Pb3BrI5 (P3m1)

This crystal was derived from Ge3BrI5 (P3m1; itself made from GeI2 by substitution) by replacing Ge by Pb.

rVV10: plane-wave DFT (our DFT code), gave the structure
HSE06@PBE: hybrid DFT (GPAW), at the rVV10 geometry
r2SCAN+rVV10: meta-GGA DFT (our DFT code), relaxed for itself

Computing times, on virtual CPUs of a shared Intel Xeon (Granite Rapids) server
Method | k-points | One run
rVV10 (our DFT code) | 6×6×1 | 71 s on 1 CPU
r2SCAN+rVV10 (our DFT code) | 6×6×1 | 57 s on 1 CPU
HSE06@PBE (GPAW) | 3×3×1 | not given
One run is the wall time to compute the 9-atom cell from scratch, at fixed geometry with those k-points, plus any analysis of its bands, orbitals and charges, which differs between methods.

The HSE06@PBE k-mesh misses a band edge, which was reached by a step of 0.12 eV along the rVV10 bands. Spin-orbit coupling is left out of the properties listed below, though the crystal holds I and Pb. The formation energy's elemental references include the Br2 molecule and the I2 molecule. The geometry comes from the rVV10 functional, which tends to make lattice constants too large, by up to about 3%.

The crystal is trigonal (P3m1). Its primitive cell in POSCAR format:
Pb3BrI5
1.0
2.2923 -3.9703 0
-4.5845 0 0
0 0 -20.6398
Pb Br I
3 1 5
Direct
0.3333 0.6667 0.0109
0.6667 0.3333 0.6682
0 0 0.3261
0 0 0.0887
0.3333 0.6667 0.7618
0.3333 0.6667 0.2328
0.6667 0.3333 0.917
0.6667 0.3333 0.4198
0 0 0.5747

Band gap (eV): rVV10 gives 1.95, HSE06@PBE gives 2.75, r2SCAN+rVV10 gives 2.51
Formation energy (eV/atom): rVV10 gives −1.019, r2SCAN+rVV10 gives −1.044
Volume per atom (Å³): rVV10 gives 41.74, r2SCAN+rVV10 gives 41.29
Bulk modulus (GPa): rVV10 gives 17, r2SCAN+rVV10 gives 15

In rVV10 the gap is direct; the valence edge is mainly I p; the conduction edge is mainly Pb p.

At 0 K, rVV10 finds no imaginary vibration at the zone centre, though local-orbital optB88-vdW in the program CP2K finds a vibration that is very soft or unstable.